Crystal record: Zr4Ti2O3 (C2/m)

Zr4Ti2O3 was modelled from Ti2O (P-3m1) by replacing 66.7% of the Ti by Zr in an ordered pattern.

We optimised the atoms and lattice with plane-wave r2SCAN in our DFT code, keeping the symmetry. For comparison we relaxed it with the hybrid HSE06 (our DFT code) and PBEsol (our DFT code).

Computing times, on virtual CPUs of a shared AMD EPYC server
Method | k-points | One run
r2SCAN (our DFT code) | 7×7×7 | 98 s on 1 CPU
r2SCAN (VASP) | 7×7×7 | not given
PBEsol (our DFT code) | 7×7×7 | 60 s on 1 CPU
SCAN (VASP) | 7×7×7 | not given
HSE06 (our DFT code) | 7×7×7 | 82 s on 6 CPUs
PBEsol+DMFT (w2dynamics) | 6×8×8 | not given
One run is the wall time to compute the 9-atom cell from scratch, at fixed geometry with those k-points, plus any analysis of its bands, orbitals and charges, which differs between methods. DMFT's k-points and times are for primitive cells, which can have fewer atoms, and one run covers its bands and all the iterations of its loop.

HSE06 tends to make a metal's bands too wide and its moments too large, so a GGA is often nearer to measurement. The density of states is a broadened average over interpolated bands, and can be 20% or more from the value at the Fermi level itself.

Property | Method and value
Formation energy (eV/atom) | r2SCAN gives −1.884, HSE06 gives −1.797, PBEsol gives −1.812
Volume per atom (Å³) | r2SCAN gives 14.84, HSE06 gives 14.64, PBEsol gives 14.52
Bulk modulus (GPa) | PBEsol gives 176
Density of states within 0.4 eV of E_F (states/eV per atom) | r2SCAN gives 0.34, HSE06 gives 0.25, PBEsol gives 0.44

It has no band gap in r2SCAN, and the states at the Fermi level are mainly Zr d and Ti d. It has none in HSE06 either. Dynamical mean-field theory (PBEsol+DMFT in w2dynamics; U = 4.6 eV and J = 0.57 eV on Ti d; a static U of 8 eV on O p) describes the paramagnet at 600 K. Such results depend on U and J, and some true Mott insulators stay metals. The paramagnet is a Fermi liquid. It has a mass enhancement of 1.1 and no large unscreened d moment.

At 0 K, r2SCAN finds no imaginary vibration at the zone centre. Its r2SCAN energy of mixing from Ti2O and Zr2O in the P-3m1 structure is +61 meV/atom.

The crystal is monoclinic (C2/m). Its primitive cell in JSON:
{"lattice_angstrom": [[-0.0145, 0.0084, -5.0991], [4.7629, 2.7505, 0.0091], [4.7624, -2.7496, 0.0182]], "species": ["O", "O", "O", "Zr", "Zr", "Zr", "Zr", "Ti", "Ti"], "fractional": [[0.0, 0.98, 0.01], [0.0, 0.3533, 0.3233], [0.0, 0.6667, 0.6667], [0.7388, 0.3381, 0.6615], [0.7388, 0.9953, 0.3329], [0.2612, 0.3381, 0.0005], [0.2612, 0.9953, 0.6719], [0.7352, 0.6667, 0.0063], [0.2648, 0.6667, 0.327]]}